Orthorhombic Cu3Zn2 from first principles

The starting structure is that of Cu (Fm-3m), with 2/5 of the Cu replaced by Zn in one ordered arrangement.

How was it computed?
Structure relaxed by PBE in the program VASP. Relaxed separately: the machine-learned potential PET-OMat-S.

Computing times, on virtual CPUs of a shared server
Method | k-points | One run
PBE (VASP) | 13×13×13 | 5.8 min on 2 CPUs
PET-OMat-S | n/a | under 1 s on 1 CPU
One run is the wall time to compute the 5-atom cell from scratch, at fixed geometry with those k-points, plus any analysis of its bands, orbitals and charges, which differs between methods.

The density of states is a broadened average over interpolated bands, and can be 20% or more from the value at the Fermi level itself. The k-mesh alone can make changes of about 3% in the density of states, so its trend here is hardly resolved.

Where are the atoms?
The crystal is orthorhombic (Immm). Its primitive cell in POSCAR format:
Cu3Zn2
1.0
-2.656 0 0
0 3.6338 0
1.328 -1.8169 -6.6594
Cu Zn
3 2
Direct
0.3 0.3 0.6001
0.7 0.7 0.3999
0.5 0.5 0
0.1035 0.1035 0.2069
0.8965 0.8965 0.7931

What is known of its stability?
At 0 K, PET-OMat-S finds no imaginary vibration in a supercell of 40 atoms.

What does the calculation predict?
Property | PBE | PET-OMat-S
Formation energy (eV/atom) | −0.076 | −0.082
Volume per atom (Å³) | 12.85 | 12.70
Bulk modulus (GPa) | n/a | 118
Density of states at E_F (states/eV per atom) | 0.28 | n/a

It has no band gap in PBE.